Relaxed structures: W2NbMoGe2Si6

Biaxial strain was applied to W2NbMoGe2Si6 in the (001) plane. Positive strain is tensile. Indices refer to the conventional cell of the ordered crystal (Pm). The atoms and the rest of the lattice relaxed, so that the only stress is the imposed one.

W2NbMoGe2Si6 (Pm), -2% biaxial strain in the (001) plane, relaxed in PBEsol (VASP):
{"group": "Pm", "cell": {"a": 6.357, "b": 3.17, "c": 8.073, "beta": 90.0}, "sites": [["Ge", "1a", 0.5043, 0, 0.3358], ["Ge", "1b", 0.248, 0.5, 0.1655], ["Mo", "1a", 0.503, 0, 0.9945], ["Nb", "1a", 0.9978, 0, 0.9972], ["Si", "1a", 0.0002, 0, 0.6669], ["Si", "1a", 0.5001, 0, 0.668], ["Si", "1a", 0.9953, 0, 0.3402], ["Si", "1b", 0.2533, 0.5, 0.8297], ["Si", "1b", 0.7464, 0.5, 0.8307], ["Si", "1b", 0.7511, 0.5, 0.1625], ["W", "1b", 0.2486, 0.5, 0.5052], ["W", "1b", 0.7518, 0.5, 0.5039]]}

W2NbMoGe2Si6 (Pm), -1% biaxial strain in the (001) plane, relaxed in PBEsol (VASP):
{"group": "Pm", "cell": {"a": 6.422, "b": 3.202, "c": 8.035, "beta": 90.0}, "sites": [["Ge", "1a", 0.5043, 0, 0.3359], ["Ge", "1b", 0.2481, 0.5, 0.1651], ["Mo", "1a", 0.5032, 0, 0.9946], ["Nb", "1a", 0.9977, 0, 0.9974], ["Si", "1a", 0.0002, 0, 0.6664], ["Si", "1a", 0.5001, 0, 0.6679], ["Si", "1a", 0.9952, 0, 0.3405], ["Si", "1b", 0.2534, 0.5, 0.8301], ["Si", "1b", 0.7463, 0.5, 0.8311], ["Si", "1b", 0.7511, 0.5, 0.1623], ["W", "1b", 0.2486, 0.5, 0.5051], ["W", "1b", 0.7518, 0.5, 0.5036]]}

W2NbMoGe2Si6 (Pm), +1% biaxial strain in the (001) plane, relaxed in PBEsol (VASP):
{"group": "Pm", "cell": {"a": 6.552, "b": 3.267, "c": 7.969, "beta": 90.01}, "sites": [["Ge", "1a", 0.5044, 0, 0.3361], ["Ge", "1b", 0.2481, 0.5, 0.1643], ["Mo", "1a", 0.5035, 0, 0.9949], ["Nb", "1a", 0.9975, 0, 0.9978], ["Si", "1a", 0.0003, 0, 0.6655], ["Si", "1a", 0.5, 0, 0.6678], ["Si", "1a", 0.995, 0, 0.3408], ["Si", "1b", 0.2538, 0.5, 0.8307], ["Si", "1b", 0.746, 0.5, 0.832], ["Si", "1b", 0.751, 0.5, 0.1619], ["W", "1b", 0.2485, 0.5, 0.505], ["W", "1b", 0.752, 0.5, 0.5032]]}

W2NbMoGe2Si6 (Pm), +2% biaxial strain in the (001) plane, relaxed in PBEsol (VASP):
{"group": "Pm", "cell": {"a": 6.617, "b": 3.3, "c": 7.939, "beta": 90.01}, "sites": [["Ge", "1a", 0.5044, 0, 0.3362], ["Ge", "1b", 0.2482, 0.5, 0.164], ["Mo", "1a", 0.5037, 0, 0.995], ["Nb", "1a", 0.9973, 0, 0.998], ["Si", "1a", 0.0004, 0, 0.6652], ["Si", "1a", 0.5, 0, 0.6678], ["Si", "1a", 0.9948, 0, 0.3409], ["Si", "1b", 0.254, 0.5, 0.8311], ["Si", "1b", 0.7457, 0.5, 0.8323], ["Si", "1b", 0.7509, 0.5, 0.1617], ["W", "1b", 0.2484, 0.5, 0.505], ["W", "1b", 0.7521, 0.5, 0.503]]}

W2NbMoGe2Si6 (Pm), +2% biaxial strain in the (001) plane, other dimensions held, relaxed in PBEsol (VASP):
{"group": "Pm", "cell": {"a": 6.617, "b": 3.3, "c": 8.0, "beta": 90.01}, "sites": [["Ge", "1a", 0.5044, 0, 0.3365], ["Ge", "1b", 0.2482, 0.5, 0.1639], ["Mo", "1a", 0.5037, 0, 0.9947], ["Nb", "1a", 0.9974, 0, 0.9979], ["Si", "1a", 0.0004, 0, 0.6651], ["Si", "1a", 0.5, 0, 0.6676], ["Si", "1a", 0.9948, 0, 0.3414], ["Si", "1b", 0.254, 0.5, 0.831], ["Si", "1b", 0.7457, 0.5, 0.8322], ["Si", "1b", 0.7509, 0.5, 0.1614], ["W", "1b", 0.2485, 0.5, 0.5052], ["W", "1b", 0.752, 0.5, 0.5032]]}
